Relaxed structures: Ti5TaIr2

In Ti5TaIr2, one Ir atom in 8 was replaced by Ni or Ru. All runs used one cell of 32 atoms, in which the atoms and the lattice relaxed.

Ti5TaIr2 (P-4m2), relaxed in r2SCAN+rVV10:
{"group": "P-4m2", "cell": {"a": 5.008, "c": 5.0}, "sites": [["Ir", "2g", 0, 0.5, 0.7464], ["Ta", "1d", 0, 0, 0.5], ["Ti", "1a", 0, 0, 0], ["Ti", "4k", 0.2494, 0.5, 0.2474]]}

Ti5TaIr2 (P-4m2), relaxed in HSE12:
{"group": "P-4m2", "cell": {"a": 5.067, "c": 4.894}, "sites": [["Ir", "2g", 0, 0.5, 0.7444], ["Ta", "1d", 0, 0, 0.5], ["Ti", "1a", 0, 0, 0], ["Ti", "4k", 0.252, 0.5, 0.2483]]}

Ti5TaIr2 (P-4m2), relaxed in HSE06:
{"group": "P-4m2", "cell": {"a": 5.05, "c": 4.933}, "sites": [["Ir", "2g", 0, 0.5, 0.7449], ["Ta", "1d", 0, 0, 0.5], ["Ti", "1a", 0, 0, 0], ["Ti", "4k", 0.2508, 0.5, 0.2481]]}

Ni substituting for Ir in Ti5TaIr2 (P-4m2), 1 in 8, relaxed in r2SCAN:
{"group": "Imm2", "cell": {"a": 9.993, "b": 10.04, "c": 10.032}, "sites": [["Ir", "2a", 0, 0, 0.3767], ["Ir", "2a", 0, 0, 0.8769], ["Ir", "2b", 0, 0.5, 0.8764], ["Ir", "8e", 0.2499, 0.2498, 0.6232], ["Ni", "2b", 0, 0.5, 0.3785], ["Ta", "4c", 0.249, 0, 0.5008], ["Ta", "4c", 0.25, 0, 0.999], ["Ti", "4c", 0.2492, 0.5, 0.2516], ["Ti", "4c", 0.2493, 0, 0.2489], ["Ti", "4d", 0, 0.1256, 0.6274], ["Ti", "4d", 0, 0.126, 0.1253], ["Ti", "4d", 0, 0.3768, 0.1251], ["Ti", "4d", 0, 0.3775, 0.6266], ["Ti", "8e", 0.1231, 0.2497, 0.3742], ["Ti", "8e", 0.1268, 0.2506, 0.8732]]}

Ni substituting for Ir in Ti5TaIr2 (P-4m2), 1 in 8, relaxed in PBEsol:
{"group": "Imm2", "cell": {"a": 9.894, "b": 9.93, "c": 10.013}, "sites": [["Ir", "2a", 0, 0, 0.3763], ["Ir", "2a", 0, 0, 0.8764], ["Ir", "2b", 0, 0.5, 0.8762], ["Ir", "8e", 0.2498, 0.2499, 0.6236], ["Ni", "2b", 0, 0.5, 0.3779], ["Ta", "4c", 0.249, 0, 0.5007], ["Ta", "4c", 0.2497, 0.5, 0.499], ["Ti", "4c", 0.2493, 0, 0.2491], ["Ti", "4c", 0.2493, 0.5, 0.2515], ["Ti", "4d", 0, 0.1257, 0.6271], ["Ti", "4d", 0, 0.1259, 0.1255], ["Ti", "4d", 0, 0.3767, 0.1255], ["Ti", "4d", 0, 0.3775, 0.6265], ["Ti", "8e", 0.1231, 0.2501, 0.374], ["Ti", "8e", 0.1269, 0.2505, 0.8733]]}

Ni substituting for Ir in Ti5TaIr2 (P-4m2), 1 in 8, relaxed in r2SCAN+rVV10:
{"group": "Imm2", "cell": {"a": 9.963, "b": 10.008, "c": 10.01}, "sites": [["Ir", "2a", 0, 0, 0.3766], ["Ir", "2a", 0, 0, 0.8768], ["Ir", "2b", 0, 0.5, 0.8764], ["Ir", "8e", 0.2499, 0.2498, 0.6233], ["Ni", "2b", 0, 0.5, 0.3783], ["Ta", "4c", 0.249, 0, 0.5008], ["Ta", "4c", 0.2499, 0.5, 0.499], ["Ti", "4c", 0.2491, 0.5, 0.2516], ["Ti", "4c", 0.2493, 0, 0.2489], ["Ti", "4d", 0, 0.1256, 0.6274], ["Ti", "4d", 0, 0.1259, 0.1253], ["Ti", "4d", 0, 0.3768, 0.1252], ["Ti", "4d", 0, 0.3775, 0.6265], ["Ti", "8e", 0.1231, 0.2499, 0.3741], ["Ti", "8e", 0.1268, 0.2506, 0.8732]]}

Ni substituting for Ir in Ti5TaIr2 (P-4m2), 1 in 8, relaxed in HSE12:
{"group": "Imm2", "cell": {"a": 10.048, "b": 10.154, "c": 9.813}, "sites": [["Ir", "2a", 0, 0, 0.1218], ["Ir", "2a", 0, 0, 0.6224], ["Ir", "2b", 0, 0.5, 0.6229], ["Ir", "8e", 0.2497, 0.2497, 0.8777], ["Ni", "2b", 0, 0.5, 0.1185], ["Ta", "4c", 0.2487, 0, 0.5007], ["Ta", "4c", 0.2491, 0, 0.9987], ["Ti", "4c", 0.2488, 0.5, 0.2484], ["Ti", "4c", 0.249, 0, 0.2513], ["Ti", "4d", 0, 0.1257, 0.8719], ["Ti", "4d", 0, 0.1268, 0.3761], ["Ti", "4d", 0, 0.3753, 0.3775], ["Ti", "4d", 0, 0.3767, 0.8728], ["Ti", "8e", 0.1221, 0.2475, 0.1248], ["Ti", "8e", 0.1258, 0.2511, 0.6273]]}

Ni substituting for Ir in Ti5TaIr2 (P-4m2), 1 in 8, relaxed in HSE06:
{"group": "Imm2", "cell": {"a": 10.007, "b": 10.08, "c": 9.93}, "sites": [["Ir", "2a", 0, 0, 0.1227], ["Ir", "2a", 0, 0, 0.6227], ["Ir", "2b", 0, 0.5, 0.6233], ["Ir", "8e", 0.2499, 0.2497, 0.8774], ["Ni", "2b", 0, 0.5, 0.1203], ["Ta", "4c", 0.2489, 0, 0.9987], ["Ta", "4c", 0.249, 0, 0.5008], ["Ti", "4c", 0.2489, 0, 0.2515], ["Ti", "4c", 0.2495, 0.5, 0.2483], ["Ti", "4d", 0, 0.1259, 0.8721], ["Ti", "4d", 0, 0.1266, 0.3756], ["Ti", "4d", 0, 0.3764, 0.3765], ["Ti", "4d", 0, 0.3773, 0.8726], ["Ti", "8e", 0.1225, 0.2483, 0.1252], ["Ti", "8e", 0.1268, 0.2512, 0.627]]}

Ru substituting for Ir in Ti5TaIr2 (P-4m2), 1 in 8, relaxed in r2SCAN:
{"group": "Imm2", "cell": {"a": 10.053, "b": 10.061, "c": 10.006}, "sites": [["Ir", "2a", 0, 0, 0.1231], ["Ir", "2a", 0, 0, 0.6233], ["Ir", "2b", 0, 0.5, 0.623], ["Ir", "8e", 0.25, 0.25, 0.8769], ["Ru", "2b", 0, 0.5, 0.1221], ["Ta", "4c", 0.2492, 0.5, 0.9996], ["Ta", "4c", 0.25, 0, 0.0001], ["Ti", "4c", 0.2492, 0, 0.7502], ["Ti", "4c", 0.2498, 0, 0.2497], ["Ti", "4d", 0, 0.1246, 0.3744], ["Ti", "4d", 0, 0.1246, 0.8737], ["Ti", "4d", 0, 0.3747, 0.8742], ["Ti", "4d", 0, 0.3747, 0.3736], ["Ti", "8e", 0.125, 0.2503, 0.6264], ["Ti", "8e", 0.126, 0.2499, 0.1261]]}

Ru substituting for Ir in Ti5TaIr2 (P-4m2), 1 in 8, relaxed in PBEsol:
{"group": "Imm2", "cell": {"a": 9.934, "b": 9.942, "c": 10.013}, "sites": [["Ir", "2a", 0, 0, 0.3764], ["Ir", "2a", 0, 0, 0.8763], ["Ir", "2b", 0, 0.5, 0.8765], ["Ir", "8e", 0.25, 0.25, 0.1235], ["Ru", "2b", 0, 0.5, 0.3773], ["Ta", "4c", 0.2489, 0.5, 0.5004], ["Ta", "4c", 0.25, 0, 0.4998], ["Ti", "4c", 0.2497, 0, 0.7497], ["Ti", "4c", 0.2497, 0, 0.2503], ["Ti", "4d", 0, 0.1244, 0.1257], ["Ti", "4d", 0, 0.1244, 0.6265], ["Ti", "4d", 0, 0.3746, 0.6264], ["Ti", "4d", 0, 0.3747, 0.126], ["Ti", "8e", 0.1251, 0.25, 0.8737], ["Ti", "8e", 0.1258, 0.2502, 0.3738]]}

Ru substituting for Ir in Ti5TaIr2 (P-4m2), 1 in 8, relaxed in r2SCAN+rVV10:
{"group": "Imm2", "cell": {"a": 10.018, "b": 10.026, "c": 9.992}, "sites": [["Ir", "2a", 0, 0, 0.1232], ["Ir", "2a", 0, 0, 0.6234], ["Ir", "2b", 0, 0.5, 0.6232], ["Ir", "8e", 0.25, 0.25, 0.3768], ["Ru", "2b", 0, 0.5, 0.1223], ["Ta", "4c", 0.2491, 0.5, 0.9995], ["Ta", "4c", 0.25, 0, 0.0001], ["Ti", "4c", 0.2493, 0, 0.7503], ["Ti", "4c", 0.2498, 0, 0.2497], ["Ti", "4d", 0, 0.1246, 0.3743], ["Ti", "4d", 0, 0.1246, 0.8737], ["Ti", "4d", 0, 0.3747, 0.8741], ["Ti", "4d", 0, 0.3747, 0.3736], ["Ti", "8e", 0.125, 0.2502, 0.6264], ["Ti", "8e", 0.1259, 0.25, 0.1261]]}

Ru substituting for Ir in Ti5TaIr2 (P-4m2), 1 in 8, relaxed in HSE12:
{"group": "Imm2", "cell": {"a": 10.127, "b": 10.168, "c": 9.766}, "sites": [["Ir", "2a", 0, 0, 0.1279], ["Ir", "2a", 0, 0, 0.6277], ["Ir", "2b", 0, 0.5, 0.1281], ["Ir", "8e", 0.2499, 0.2501, 0.3726], ["Ru", "2b", 0, 0.5, 0.6291], ["Ta", "4d", 0, 0.2499, 0.7499], ["Ta", "4d", 0, 0.25, 0.2507], ["Ti", "4c", 0.1261, 0.5, 0.8721], ["Ti", "4c", 0.1261, 0.5, 0.3788], ["Ti", "4c", 0.1263, 0, 0.3761], ["Ti", "4c", 0.1264, 0, 0.8748], ["Ti", "4d", 0, 0.2482, 0.5006], ["Ti", "4d", 0, 0.2498, 0.0001], ["Ti", "8e", 0.248, 0.3762, 0.1226], ["Ti", "8e", 0.2485, 0.1251, 0.125]]}

Ru substituting for Ir in Ti5TaIr2 (P-4m2), 1 in 8, relaxed in HSE06:
{"group": "Imm2", "cell": {"a": 10.106, "b": 10.129, "c": 9.837}, "sites": [["Ir", "2a", 0, 0, 0.1277], ["Ir", "2a", 0, 0, 0.6275], ["Ir", "2b", 0, 0.5, 0.1278], ["Ir", "8e", 0.2499, 0.2501, 0.3726], ["Ru", "2b", 0, 0.5, 0.6287], ["Ta", "4d", 0, 0.2501, 0.2503], ["Ta", "4d", 0, 0.2502, 0.7502], ["Ti", "4c", 0.1255, 0, 0.376], ["Ti", "4c", 0.1257, 0.5, 0.378], ["Ti", "4c", 0.1257, 0.5, 0.8732], ["Ti", "4c", 0.1257, 0, 0.8751], ["Ti", "4d", 0, 0.2485, 0.5003], ["Ti", "4d", 0, 0.2498, 0.0001], ["Ti", "8e", 0.2486, 0.3759, 0.1231], ["Ti", "8e", 0.2491, 0.1255, 0.1247]]}
